Relaxed structures: K6PAs

In K6PAs, every K atom was replaced by Rb or Cs. Each began in the structure of K6PAs, and the atoms and the lattice relaxed within its symmetry.

K6PAs (P-6m2), relaxed in PBE (VASP):
{"group": "P-6m2", "cell": {"a": 5.804, "c": 10.267}, "sites": [["As", "1c", "1/3", "2/3", 0], ["K", "1a", 0, 0, 0], ["K", "1b", 0, 0, 0.5], ["K", "2h", "1/3", "2/3", 0.3311], ["K", "2i", "2/3", "1/3", 0.1743], ["P", "1f", "2/3", "1/3", 0.5]]}

Rb6PAs (P-6m2), held on the lattice of K6PAs, relaxed in PBE (VASP):
{"group": "P-6m2", "cell": {"a": 5.804, "c": 10.268}, "sites": [["As", "1c", "1/3", "2/3", 0], ["P", "1f", "2/3", "1/3", 0.5], ["Rb", "1a", 0, 0, 0], ["Rb", "1b", 0, 0, 0.5], ["Rb", "2h", "1/3", "2/3", 0.3331], ["Rb", "2i", "2/3", "1/3", 0.1717]]}
